Relaxed structures: RuGe

In RuGe, one Ru atom in 16 was replaced by Zr or Pd. All runs used one cell of 32 atoms, in which the atoms and the lattice relaxed.

Zr substituting for Ru in RuGe (P213), 1 in 16, spin-polarized, relaxed in r2SCAN:
{"group": "R3", "cell": {"a": 13.789, "c": 8.506}, "sites": [["Ge", "3a", 0, 0, 0.6683], ["Ge", "9b", 0.0545, 0.7, 0.4437], ["Ge", "9b", 0.0584, 0.2068, 0.4584], ["Ge", "9b", 0.1397, 0.447, 0.4429], ["Ge", "9b", 0.1461, 0.0261, 0.0985], ["Ge", "9b", 0.167, 0.8324, 0.0003], ["Ru", "9b", 0.0034, 0.5072, 0.3751], ["Ru", "9b", 0.006, 0.3765, 0.878], ["Ru", "9b", 0.0402, 0.8387, 0.2129], ["Ru", "9b", 0.1274, 0.1264, 0.8751], ["Ru", "9b", 0.1751, 0.7112, 0.2099], ["Zr", "3a", 0, 0, 0.3476]]}

Zr substituting for Ru in RuGe (P213), 1 in 16, spin-polarized, relaxed in PBEsol (doubtful):
{"group": "R3", "cell": {"a": 13.697, "c": 8.467}, "sites": [["Ge", "3a", 0, 0, 0.6673], ["Ge", "9b", 0.0537, 0.6995, 0.4434], ["Ge", "9b", 0.0576, 0.2071, 0.4571], ["Ge", "9b", 0.1401, 0.4472, 0.4446], ["Ge", "9b", 0.1437, 0.0248, 0.0989], ["Ge", "9b", 0.1671, 0.8325, 0.9985], ["Ru", "9b", 0.0012, 0.8735, 0.8757], ["Ru", "9b", 0.0021, 0.5057, 0.3718], ["Ru", "9b", 0.0083, 0.3785, 0.8809], ["Ru", "9b", 0.0393, 0.836, 0.213], ["Ru", "9b", 0.1763, 0.7122, 0.2098], ["Zr", "3a", 0, 0, 0.351]]}

Pd substituting for Ru in RuGe (P213), 1 in 16, relaxed in r2SCAN:
{"group": "R3", "cell": {"a": 13.732, "c": 8.448}, "sites": [["Ge", "3a", 0, 0, 0.6636], ["Ge", "9b", 0.0531, 0.695, 0.4465], ["Ge", "9b", 0.0578, 0.1988, 0.4454], ["Ge", "9b", 0.1383, 0.0248, 0.1079], ["Ge", "9b", 0.141, 0.446, 0.4455], ["Ge", "9b", 0.1663, 0.8298, 0.9987], ["Pd", "3a", 0, 0, 0.3672], ["Ru", "9b", 0.0004, 0.3757, 0.8751], ["Ru", "9b", 0.0016, 0.8756, 0.8758], ["Ru", "9b", 0.0403, 0.832, 0.205], ["Ru", "9b", 0.1664, 0.3334, 0.7079], ["Ru", "9b", 0.1687, 0.7075, 0.2154]]}

Pd substituting for Ru in RuGe (P213), 1 in 16, relaxed in PBEsol:
{"group": "R3", "cell": {"a": 13.658, "c": 8.402}, "sites": [["Ge", "3a", 0, 0, 0.6617], ["Ge", "9b", 0.0528, 0.6958, 0.4469], ["Ge", "9b", 0.0567, 0.1982, 0.446], ["Ge", "9b", 0.1382, 0.0241, 0.1083], ["Ge", "9b", 0.1417, 0.4462, 0.4459], ["Ge", "9b", 0.1664, 0.8301, 0.9976], ["Pd", "3a", 0, 0, 0.3625], ["Ru", "9b", 0.0002, 0.5, 0.372], ["Ru", "9b", 0.0021, 0.3764, 0.8758], ["Ru", "9b", 0.0031, 0.8763, 0.8767], ["Ru", "9b", 0.0393, 0.8302, 0.2064], ["Ru", "9b", 0.171, 0.7089, 0.2164]]}
